Tetragonal MgLaCrO4 from first principles

The starting structure is that of LiLaTiO4 (P4/nmm), with Ti replaced by Cr, and Li replaced by Mg.

VASP relaxed the atoms and the lattice in PBE+U, with PBE PAW potentials (O, Mg, Cr_pv, La), a 520 eV cutoff, Gaussian smearing of 0.05 eV, U = 3.7 eV on Cr d and 4×4×2 k-points along the computed cell's own vectors. r2SCAN was run once at that geometry, with no U, from the same starting spins. Its potential for Cr has the 3p shell in the core. The spins are collinear and spin–orbit coupling is left out, so no moment has an orbital part. An atom's moment is the part within a sphere round it, so the atoms' moments needn't add up to the cell's. In a test, such moments on V to Ni lay typically 0.2 to 0.4 μB from measured ordered moments. In a test, a search of spin orders like the one below ended with antiparallel spins for three in four known antiferromagnets, and with parallel ones for seven in eight ferromagnets.

Computing times, on virtual CPUs of a shared Intel Xeon server
Method | k-points | Work | Runs | Total CPU time
PBE+U (VASP) | 4×4×2 | 1 cell of 28 atoms, relaxed | 8 | 6.3 h
r2SCAN (VASP) | 4×4×2 | 1 cell of 28 atoms, fixed geometry | 1 | 2.2 h
A total includes any relaxation, mostly from another method's geometry, and further runs for band edges, spin states, other properties or references, whose cells and meshes can differ.

The atoms moved far, or the cell changed much in shape, as it relaxed. So its bonds may not be those of the starting structure. The PBE+U formation energy is against the pure elements, each relaxed by the same method but with no U on Cr. It includes the fitted corrections of Wang et al. (2021) that the Materials Project uses: −0.687 eV for each O and −1.999 eV for each Cr. In a test on known compounds, such values lay typically 0.05 eV per atom from measured enthalpies, and over 0.18 in one case of ten. It doesn't show whether the crystal is stable against other compounds.

The crystal is tetragonal (P4/nmm). Its 28-atom cell in extended XYZ format, in Å:
28
Lattice="-4.0709 -4.0709 0 -4.0709 4.0709 0 0 0 -10.2672" pbc="T T T"
O -4.071 -2.035 -0.883
O -6.106 0 -9.384
O -4.071 -2.035 -4.883
O -6.106 0 -5.384
O 0 0 -2.889
O -2.035 -2.035 -2.889
O -2.035 -2.035 -7.378
O 0 0 -7.378
O -4.071 2.035 -0.883
O -2.035 0 -9.384
O -4.071 2.035 -4.883
O -2.035 0 -5.384
O -4.071 0 -2.889
O -2.035 2.035 -2.889
O -2.035 2.035 -7.378
O -4.071 0 -7.378
Mg -2.035 -2.035 -5.134
Mg 0 0 -5.134
Mg -2.035 2.035 -5.134
Mg -4.071 0 -5.134
Cr -4.071 -2.035 -2.897
Cr -6.106 0 -7.37
Cr -4.071 2.035 -2.897
Cr -2.035 0 -7.37
La -4.071 -2.035 -8.819
La -6.106 0 -1.448
La -4.071 2.035 -8.819
La -2.035 0 -1.448

Spin moments in μB, in the same order of atoms:
PBE+U: −0.01 −0.01 0.00 0.00 0.00 0.00 0.00 0.00 0.01 0.01 0.00 0.00 0.00 0.00 0.00 0.00 0.00 0.00 0.00 0.00 2.88 2.88 −2.88 −2.88 0.00 0.00 0.00 0.00
r2SCAN: 0.00 0.00 0.01 0.01 0.00 0.00 0.00 0.00 0.00 0.00 −0.01 −0.01 0.00 0.00 0.00 0.00 0.00 0.00 0.00 0.00 2.80 2.80 −2.80 −2.80 0.00 0.00 0.00 0.00

Net spin moment of the 28-atom cell: PBE+U gives 0.00 μB, r2SCAN gives 0.00 μB
Formation energy: PBE+U gives −3.118 eV/atom
Volume: PBE+U gives 12.15 Å³ per atom

In PBE+U the state given has antiparallel spins that cancel, and a gap at the computed k-points. Its spins started with sizes of 4 μB on Cr. The cell was doubled to hold this order. The crystal was first relaxed from a start with parallel spins, and two other patterns of signs were then tried at that geometry. The lower lay 53 meV per atom of Cr below the first state, so it was relaxed in its turn and is the one given. The first had parallel spins, with a net moment of 12.00 μB for this cell. An order that wasn't tried may lie lower. The relaxation kept the symmetry of the atoms and their starting spins. Any distortions of under 0.02 Å were then averaged out.